Crystal record: Y2GeSiO7 (Pm)

The starting structure is that of Y2Si2O7 (P2_1/m), with half of the Si replaced by Ge in one ordered arrangement.

We optimised the atoms and lattice with plane-wave PBE in Quantum ESPRESSO, keeping the symmetry. We then ran the hybrid HSE06@PBE (GPAW) on the result. For comparison we relaxed it with the machine-learned potential MACE-MPA-0.

Computing times, on virtual CPUs of a shared server
Method | k-points | One run
PBE (Quantum ESPRESSO) | 4×3×3 | 3 min on 8 CPUs
TPSS (VASP) | 4×3×3 | not given
HSE06@PBE (GPAW) | 3×2×2 | not given
MACE-MPA-0 | n/a | 1 s on 1 CPU
One run is the wall time to compute the 22-atom cell from scratch, at fixed geometry with those k-points, plus any analysis of its bands, orbitals and charges, which differs between methods.

The crystal is monoclinic (Pm). Its primitive cell in extended XYZ format, in Å:
22
Lattice="5.2093 0 0.0012 0 8.1575 0 -2.5515 0 7.0757" pbc="T T T"
O 1.44 2.635 0.215
O 1.285 6.809 6.874
O 2.844 5.452 4.228
O 0.868 0 4.784
O 2.844 2.705 4.228
O 1.285 1.349 6.874
O -0.189 1.5 2.878
O 0.536 4.079 4.862
O 2.272 0 2.177
O 4.247 4.079 1.296
O 1.767 4.079 2.397
O -0.189 6.658 2.878
O 1.44 5.523 0.215
O -1.767 0 5.738
Si 1.968 4.079 4.081
Si 1.872 0 6.167
Ge 0.721 4.079 0.889
Ge 0.712 0 2.956
Y 3.151 2.119 1.773
Y -0.51 1.962 5.279
Y -0.51 6.196 5.279
Y 3.151 6.039 1.773

At 0 K, MACE-MPA-0 finds no imaginary vibration in a supercell of 44 atoms.

Method | Band gap (eV) | Formation energy (eV/atom) | Volume per atom (Å³) | Bulk modulus (GPa)
PBE | 4.21 | −2.900 | 13.67 | n/a
HSE06@PBE | 5.96 | n/a | n/a | n/a
MACE-MPA-0 | n/a | −3.059 | 13.83 | 101

In PBE the gap is nearly direct; the valence edge is mainly O p.